Relaxed structures: InHS

In InHS, one S atom in 8 was replaced by Cl, As or Sb. All runs used one cell of 24 atoms, in which the atoms and the lattice relaxed.

InHS (P-1), relaxed in r2SCAN+D3(BJ):
{"group": "P-1", "cell": {"a": 3.871, "b": 3.873, "c": 10.331, "alpha": 90.8, "beta": 90.1, "gamma": 119.98}, "sites": [["H", "2i", 0.0501, 0.1098, 0.0053], ["In", "2i", 0.0038, 0.0066, 0.6351], ["S", "2i", 0.3259, 0.6539, 0.2519]]}

InHS (P-1), relaxed in r2SCAN+D4:
{"group": "P-1", "cell": {"a": 3.876, "b": 3.877, "c": 10.501, "alpha": 90.85, "beta": 90.08, "gamma": 119.98}, "sites": [["H", "2i", 0.0508, 0.1096, 0.0054], ["In", "2i", 0.004, 0.007, 0.633], ["S", "2i", 0.3257, 0.6532, 0.256]]}

Cl substituting for S in InHS (P-1), 1 in 8, relaxed in r2SCAN+D3(BJ):
24
Lattice="3.8703 -6.6768 0.0697 -7.7605 -0.016 0.0482 1.7283 -3.317 -10.4447" pbc="T T T"
H -0.682 -6.755 -10.368
H 3.505 -6.741 -10.355
H -2.305 -3.681 -10.36
H -2.018 -9.884 -10.319
H 2.128 -9.872 -10.336
H 1.254 -3.578 -10.292
S 1.834 -7.633 -7.869
S -2.06 -7.77 -7.665
S -3.989 -4.399 -7.712
S -0.129 -4.397 -7.727
In -2.054 -3.154 -6.652
In -3.995 -6.621 -6.556
In -0.1 -6.626 -6.587
In -5.933 -3.314 -6.538
In -0.048 -6.725 -3.783
In 3.696 -6.74 -3.799
In -2.027 -3.436 -3.849
In 1.842 -3.334 -3.802
S 1.838 -5.556 -2.589
S -3.938 -2.249 -2.647
S -0.12 -2.248 -2.645
Cl -2.064 -5.837 -2.252
H -5.38 -3.074 -0.093
H -1.741 -3.126 -0.016

Cl substituting for S in InHS (P-1), 1 in 8, relaxed in rVV10:
24
Lattice="3.9738 -6.8704 0.0125 -7.9553 -0.0089 0.0281 1.7499 -3.5139 -10.1515" pbc="T T T"
H 3.465 -7.11 -10.116
H -0.615 -7.001 -10.067
H -2.379 -3.876 -10.075
H 1.293 -3.784 -10.054
S 1.857 -8.033 -7.723
S -4.113 -4.615 -7.653
S -2.116 -8.069 -7.642
S -0.125 -4.617 -7.632
In -4.109 -6.911 -6.518
In -0.122 -6.917 -6.517
In -6.087 -3.479 -6.462
In -2.123 -3.443 -6.529
In 3.852 -6.912 -3.672
In -2.101 -3.494 -3.657
In 1.879 -3.465 -3.661
In -0.092 -6.923 -3.65
S 1.882 -5.761 -2.487
S -4.078 -2.329 -2.48
S -0.117 -2.321 -2.502
Cl -2.087 -5.823 -2.1
H -5.613 -3.229 -0.105
H -3.813 -6.752 0.023
H 0.438 -6.782 -0.009
H -1.754 -3.073 -0.047

Cl substituting for S in InHS (P-1), 1 in 8, relaxed in r2SCAN+D4:
24
Lattice="3.8788 -6.6915 0.0668 -7.7723 -0.013 0.044 1.7256 -3.3344 -10.6053" pbc="T T T"
H -2.018 -9.912 -10.488
H 2.123 -9.894 -10.504
H -0.683 -6.788 -10.534
H 3.503 -6.769 -10.515
H -2.315 -3.689 -10.519
H 1.254 -3.587 -10.45
S 1.833 -7.657 -7.948
S -2.064 -7.789 -7.752
S -3.997 -4.414 -7.796
S -0.13 -4.411 -7.81
In -0.103 -6.645 -6.673
In -2.059 -3.171 -6.735
In -4.005 -6.64 -6.644
In -5.944 -3.324 -6.625
In 3.706 -6.756 -3.881
In -0.048 -6.743 -3.866
In -2.034 -3.443 -3.928
In 1.843 -3.346 -3.882
S 1.84 -5.574 -2.675
S -3.948 -2.256 -2.729
S -0.122 -2.255 -2.729
Cl -2.064 -5.848 -2.336
H -5.393 -3.081 -0.105
H -1.739 -3.143 -0.017

As substituting for S in InHS (P-1), 1 in 8, spin-polarized, relaxed in r2SCAN+D3(BJ):
24
Lattice="3.9399 -6.8199 0.0004 -7.8825 -0.0059 0.0375 1.7451 -3.5 -10.1222" pbc="T T T"
H -1.898 -10.138 -10.082
H 3.456 -7.086 -10.096
H 1.44 -3.744 -10.081
H -0.596 -7.047 -10.035
H -2.468 -3.794 -10.042
S 1.845 -8.009 -7.642
S -0.125 -4.599 -7.554
S -2.097 -8.014 -7.532
S -4.068 -4.601 -7.532
In -0.099 -6.883 -6.45
In 3.797 -6.881 -6.468
In -2.091 -3.435 -6.451
In -6.035 -3.465 -6.388
In 3.81 -6.874 -3.658
In -0.08 -6.876 -3.643
In 1.864 -3.451 -3.642
In -2.075 -3.424 -3.644
As -2.071 -5.723 -2.498
S 1.869 -5.729 -2.539
S -4.036 -2.311 -2.529
S -0.109 -2.308 -2.541
H 0.287 -6.64 -0.042
H -5.576 -3.157 -0.036
H -1.688 -3.217 -0.049

As substituting for S in InHS (P-1), 1 in 8, spin-polarized, relaxed in r2SCAN+D4:
24
Lattice="3.9453 -6.8292 0.0008 -7.8921 -0.0053 0.0331 1.741 -3.508 -10.2846" pbc="T T T"
H 3.458 -7.099 -10.254
H -1.907 -10.153 -10.245
H -0.601 -7.06 -10.193
H -2.478 -3.799 -10.205
H 1.434 -3.749 -10.247
S 1.846 -8.021 -7.722
S -2.101 -8.025 -7.617
S -4.074 -4.608 -7.617
S -0.127 -4.606 -7.635
In -4.092 -6.896 -6.515
In -0.102 -6.893 -6.534
In -6.044 -3.47 -6.476
In -2.096 -3.441 -6.534
In -0.084 -6.887 -3.724
In 3.811 -6.885 -3.736
In 1.862 -3.457 -3.724
In -2.082 -3.43 -3.724
As -2.077 -5.733 -2.581
S 1.866 -5.738 -2.622
S -4.046 -2.315 -2.614
S -0.113 -2.313 -2.624
H -1.69 -3.225 -0.058
H 0.287 -6.649 -0.05
H -5.579 -3.165 -0.044

Sb substituting for S in InHS (P-1), 1 in 8, spin-polarized, relaxed in r2SCAN+D3(BJ):
24
Lattice="3.9808 -6.8903 0.0005 -7.9629 -0.0051 0.0441 1.7713 -3.5313 -10.0993" pbc="T T T"
H -0.542 -6.819 -9.982
H -2.127 -3.984 -10.018
H 1.152 -3.88 -9.932
S 1.862 -8.096 -7.598
S -2.106 -8.091 -7.55
S -0.126 -4.65 -7.487
S -4.099 -4.645 -7.549
In -4.104 -6.947 -6.45
In -0.11 -6.964 -6.433
In -6.072 -3.487 -6.41
In -2.124 -3.48 -6.433
In 3.866 -6.94 -3.681
In 1.902 -3.476 -3.678
In -0.082 -6.955 -3.625
In -2.1 -3.465 -3.625
S 1.901 -5.78 -2.622
S -4.076 -2.339 -2.55
S -0.095 -2.329 -2.617
Sb -2.085 -5.786 -2.173
H 3.942 -6.833 -0.065
H -5.663 -3.264 -0.073
H 0.527 -6.754 -0.015
H 1.672 -3.642 -0.003
H -1.653 -2.978 -0.031

Sb substituting for S in InHS (P-1), 1 in 8, spin-polarized, relaxed in rVV10:
24
Lattice="4.019 -6.9611 0.0121 -8.0439 -0.0078 0.0156 1.7531 -3.5709 -9.8924" pbc="T T T"
H -0.566 -6.781 -9.788
H -2.071 -4.072 -9.822
H 1.009 -3.969 -9.701
S -2.127 -8.178 -7.559
S -4.142 -4.691 -7.564
S 1.867 -8.188 -7.528
S -0.136 -4.702 -7.404
In -4.146 -7.016 -6.405
In -6.126 -3.519 -6.388
In -0.135 -7.051 -6.337
In -2.173 -3.525 -6.34
In 1.909 -3.51 -3.583
In -4.074 -6.974 -3.547
In -0.178 -6.996 -3.486
In -2.147 -3.592 -3.489
S 1.902 -5.843 -2.518
S -0.118 -2.352 -2.516
S -4.144 -2.371 -2.423
Sb -2.139 -5.857 -1.787
H 3.843 -6.963 -0.094
H -5.766 -3.31 -0.105
H -1.677 -2.854 -0.059
H 0.667 -6.891 -0.042
H 1.654 -3.702 0.002

Sb substituting for S in InHS (P-1), 1 in 8, spin-polarized, relaxed in r2SCAN+D4:
24
Lattice="3.987 -6.9001 0.0005 -7.9741 -0.0044 0.0388 1.7663 -3.5408 -10.2677" pbc="T T T"
H -2.141 -3.995 -10.191
H -0.553 -6.832 -10.145
H 1.142 -3.888 -10.103
S 1.865 -8.106 -7.68
S -2.112 -8.101 -7.633
S -4.107 -4.652 -7.633
S -0.129 -4.657 -7.584
In -4.112 -6.956 -6.535
In -0.113 -6.97 -6.523
In -6.087 -3.495 -6.502
In -2.127 -3.487 -6.523
In 3.867 -6.952 -3.758
In 1.898 -3.485 -3.761
In -0.085 -6.964 -3.712
In -2.105 -3.472 -3.712
S 1.898 -5.79 -2.704
S -0.1 -2.336 -2.7
S -4.086 -2.343 -2.645
Sb -2.093 -5.795 -2.261
H 3.949 -6.847 -0.061
H -5.66 -3.274 -0.082
H 0.525 -6.767 -0.022
H 1.684 -3.644 0.002
H -1.66 -2.989 -0.045
